Cubic ZnPo from first principles

This crystal was built from ZnPo (F-43m) by relaxing it anew from the rocksalt structure.

How was it computed?
r2SCAN: meta-GGA DFT (our DFT code), gave the structure
HSE06: hybrid DFT (our DFT code), relaxed for itself
PBEsol: plane-wave DFT (our DFT code), relaxed for itself

Computing times, on virtual CPUs of a shared AMD EPYC server
Method | k-points | One run
r2SCAN (our DFT code) | 10×10×10 | 23 s on 1 CPU
PBEsol (our DFT code) | 10×10×10 | 16 s on 1 CPU
r2SCAN+SOC (our DFT code) | 10×10×10 | 36 s on 1 CPU
HSE06 (our DFT code) | 10×10×10 | 19 s on 8 CPUs
RPA@r2SCAN (VASP) | n/a | not given
One run is the wall time to compute the 2-atom cell from scratch, at fixed geometry with those k-points, plus any analysis of its bands, orbitals and charges, which differs between methods. The RPA's time for a cell covers about twenty starts of its program, on the primitive cell and several k-meshes, which count as one run.

Spin-orbit coupling splits the 6p bands of Po by 2 eV or more, so the gaps, masses and densities of states of a method without it are rough. HSE06 tends to make a metal's bands too wide and its moments too large, so a GGA is often nearer to measurement. The density of states is a broadened average over interpolated bands, and can be 20% or more from the value at the Fermi level itself.

Where are the atoms?
The crystal is cubic (Fm-3m). Its primitive cell in POSCAR format:
ZnPo
1.0
0 2.9555 2.9555
2.9555 0 2.9555
2.9555 2.9555 0
Zn Po
1 1
Direct
0 0 0
0.5 0.5 0.5

What does the calculation predict?
Property | Method and value
Formation energy (eV/atom) | r2SCAN gives −0.044, HSE06 gives −0.109, PBEsol gives 0.009
Volume per atom (Å³) | r2SCAN gives 25.82, HSE06 gives 25.94, PBEsol gives 24.90
Bulk modulus (GPa) | r2SCAN gives 54, HSE06 gives 53, PBEsol gives 57
Density of states at E_F (states/eV per atom) | r2SCAN gives 0.52, HSE06 gives 0.46, PBEsol gives 0.55
Shear modulus (GPa) | r2SCAN gives 21, HSE06 gives 20, PBEsol gives 20

It has no band gap in r2SCAN, and the states at the Fermi level are mainly Po p. It has none in HSE06 either. GAM in the program VASP disagrees on the volume per atom, giving 30.02 Å³.

What is known of its stability?
At 0 K, PBEsol finds no imaginary vibration at the zone centre, though GAM in the program VASP finds it unstable, with imaginary vibration at the zone centre (down to 48i cm⁻¹). In r2SCAN another structure, of space group F-43m, lies 271 meV/atom lower. The RPA's numerical error is about 5 meV per atom in a crystal with a clear gap and 15 in one without, or at times three times that, so it doesn't resolve smaller differences. In RPA@r2SCAN (VASP), at the r2SCAN geometry, this crystal's formation energy from the elements is −0.156 eV/atom, and another structure, of space group F-43m, lies 231 meV/atom lower.